Cubic Mn4Co8ZnIn3 from first principles

Mn4Co8ZnIn3 was derived from MnCo2Al (Fm-3m) by replacing Al by Zn, then replacing 75% of the Zn by In in an ordered pattern.

Structure relaxed by PBEsol in the program VASP. Relaxed separately: the machine-learned potential MACE-MPA-0.

Computing times, on virtual CPUs of a shared AMD EPYC server
Method | k-points | One run
PBEsol (VASP) | 6×6×6 | not given
r2SCAN (our DFT code) | 6×6×6 | 97 s on 1 CPU
MACE-MPA-0 | n/a | under 1 s on 1 CPU
PBEsol+DMFT (w2dynamics) | 8×8×8 | not given
One run is the wall time to compute the 16-atom cell from scratch, at fixed geometry with those k-points, plus any analysis of its bands, orbitals and charges, which differs between methods. DMFT's k-points and times are for primitive cells, which can have fewer atoms, and one run covers its bands and all the iterations of its loop.

The formation energy's elemental references include antiferromagnetic fcc Mn. The orbital moments come from the runs for the magnetic anisotropy, which add spin-orbit coupling to each method's collinear density on a finer k-mesh than the one listed (in the first method, 8×8×8), with the spins along a cube axis. The element is Mn. Such a moment is a mean over its atoms, is positive along an atom's spin, and counts only what lies near the atom, in a way that differs between programs. In tests, PBEsol's were about right for Ni, but 25 to 40% below the measured ones for Fe and Co. The spins were started parallel, and another order may lie lower.

The crystal is cubic (Pm-3m). Its primitive cell in POSCAR format:
Mn4Co8ZnIn3
1.0
0 5.8176 0
0 0 5.8176
5.8176 0 0
In Zn Mn Co
3 1 4 8
Direct
0.5 0.5 0.5
0.5 0 0
0 0.5 0
0 0 0.5
0 0 0
0 0.5 0.5
0.5 0 0.5
0.5 0.5 0
0.24 0.24 0.26
0.24 0.76 0.74
0.76 0.24 0.74
0.76 0.76 0.26
0.76 0.76 0.74
0.76 0.24 0.26
0.24 0.76 0.26
0.24 0.24 0.74

Method | Formation energy (eV/atom) | Spin moment per atom (μB) | Volume per atom (Å³) | Orbital moment of the most magnetic element (μB)
PBEsol | 0.053 | 1.02 | 12.31 | 0.021
MACE-MPA-0 | 0.047 | n/a | 13.21 | n/a

It has no band gap in PBEsol, and the states at the Fermi level are mainly Co d and Mn d. r2SCAN in our DFT code disagrees on the spin moment per atom, giving 1.45 μB. Dynamical mean-field theory (PBEsol+DMFT in w2dynamics; U = 7.3 eV and J = 0.88 eV on Co d; U = 6 eV and J = 0.76 eV on Mn d) describes the paramagnet at 600 K. Such results depend on U and J. The paramagnet is a bad metal, in which d electrons of Mn scatter too strongly to form quasiparticles, so it has no mass enhancement. It has unscreened d moments of up to 3.5 μB.

At 0 K, PBEsol in our DFT code finds no imaginary vibration at the zone centre. In PBEsol it is unstable against its elements.